Relaxed structures: Mn2FeGa3

In Mn2FeGa3, every Fe atom was replaced by V, Cr, Co or Ru. Each began in the structure of Mn2FeGa3, and the atoms and the lattice relaxed within its symmetry.

Mn2FeGa3 (P4/mmm), spin-polarized, relaxed in r2SCAN (VASP):
{"group": "P4/mmm", "cell": {"a": 2.679, "c": 22.452}, "sites": [["Fe", "2g", 0, 0, 0.2505], ["Ga", "1c", 0.5, 0.5, 0], ["Ga", "1d", 0.5, 0.5, 0.5], ["Ga", "2h", 0.5, 0.5, 0.1676], ["Ga", "2h", 0.5, 0.5, 0.3331], ["Mn", "2g", 0, 0, 0.0834], ["Mn", "2g", 0, 0, 0.4158]]}

Mn2VGa3 (P4/mmm), spin-polarized, relaxed in PBEsol (VASP):
{"group": "P4/mmm", "cell": {"a": 2.654, "c": 11.134}, "sites": [["Ga", "1d", 0.5, 0.5, 0.5], ["Ga", "2h", 0.5, 0.5, 0.1745], ["Mn", "2g", 0, 0, 0.3381], ["V", "1a", 0, 0, 0]]}

Mn2CrGa3 (P4/mmm), spin-polarized, not the ground state, relaxed in PBEsol (VASP):
{"group": "P4/mmm", "cell": {"a": 2.666, "c": 21.692}, "sites": [["Cr", "2g", 0, 0, 0.2497], ["Ga", "1c", 0.5, 0.5, 0], ["Ga", "1d", 0.5, 0.5, 0.5], ["Ga", "2h", 0.5, 0.5, 0.1657], ["Ga", "2h", 0.5, 0.5, 0.3336], ["Mn", "2g", 0, 0, 0.0828], ["Mn", "2g", 0, 0, 0.4172]]}

Mn2CoGa3 (P4/mmm), spin-polarized, relaxed in PBEsol (VASP):
{"group": "P4/mmm", "cell": {"a": 2.724, "c": 9.99}, "sites": [["Co", "1a", 0, 0, 0], ["Ga", "1d", 0.5, 0.5, 0.5], ["Ga", "2h", 0.5, 0.5, 0.1526], ["Mn", "2g", 0, 0, 0.3247]]}

Mn2RuGa3 (P4/mmm), spin-polarized, relaxed in PBEsol (VASP) (doubtful: it relaxed to a cell whose proportions differ from the given one's by over 8%):
{"group": "P4/mmm", "cell": {"a": 3.01, "c": 8.507}, "sites": [["Ga", "1d", 0.5, 0.5, 0.5], ["Ga", "2h", 0.5, 0.5, 0.1696], ["Mn", "2g", 0, 0, 0.3431], ["Ru", "1a", 0, 0, 0]]}
